Crystal record: Y5Ag (P4/mmm)

Y5Ag was modelled from Y5Zn (P4/mmm) by replacing Zn by Ag.

Our DFT code relaxed the cell in r2SCAN, with our DFT code's soft PAW datasets, plane waves to 500 eV, Gaussian smearing of 0.1 eV. A copy was also relaxed with PBEsol (our DFT code).

Computing times, on virtual CPUs of a shared Intel Xeon server
Method | k-points | One run
r2SCAN (our DFT code) | 10×10×3 | 76 s on 1 CPU
PBEsol (our DFT code) | 10×10×3 | 34 s on 1 CPU
SCAN (GPAW) | 10×10×3 | not given
HSE06 (our DFT code) | 8×8×3 | 1.7 min on 4 CPUs
One run is the wall time to compute the 6-atom cell from scratch, at fixed geometry with those k-points, plus any analysis of its bands, orbitals and charges, which differs between methods.

The plasma energy is the unscreened one, from the bands' slopes on the Fermi surface, which was sampled on a fine grid of its own, and not on the k-mesh. It is not the plasmon's energy, which is shifted by transitions between bands. Among metals that have been measured, Drude fits to optical data mostly come within 10% of such values for simple and noble metals. They are up to about 40% lower for transition metals and their compounds, and lower still for strongly correlated ones. The mean over directions is a root mean square, and can be far from the value in any one direction: here the values in the basal plane and along c differ by a factor of up to 1.7. The resistivity is only the part that phonons cause in a perfect, ordered crystal, by the Boltzmann equation with harmonic phonons and no thermal expansion. In tests, half of 74 compounds measured 1.1 to 2 times r2SCAN's value, or 1.2 to 2.1 times PBEsol's, in part from their defects. A quarter measured more, carbides often several times as much, and a few about a third less than was computed. With a mean free path under about 3 nm a real metal's resistivity begins to saturate. That is left out, and may be why PBEsol puts titanium's and vanadium's about 25% high. Vanadium's is 60% high in r2SCAN, which makes its coupling too strong. The mean over directions is the inverse of the mean conductivity, and is near a polycrystal's value.

{"space_group": "P4/mmm (No. 123)", "abc_angstrom": [3.573, 3.573, 14.261], "angles": [90, 90, 90], "sites": [["Ag", "1d", 0.5, 0.5, 0.5], ["Y", "1a", 0, 0, 0], ["Y", "2g", 0, 0, 0.37], ["Y", "2h", 0.5, 0.5, 0.1817]]}

At 0 K, r2SCAN finds no imaginary vibration in a supercell of 192 atoms.

Formation energy (eV/atom): r2SCAN gives −0.067, PBEsol gives −0.083
Volume per atom (Å³): r2SCAN gives 30.34, PBEsol gives 28.40
Resistivity from phonons at 300 K (mean over directions), in μΩ cm: r2SCAN gives 97, PBEsol gives 58
Drude plasma energy (mean over directions), in eV: r2SCAN gives 3.27, PBEsol gives 3.34

It has no band gap in r2SCAN, and the states at the Fermi level are mainly Y d. It has none in HSE06 either.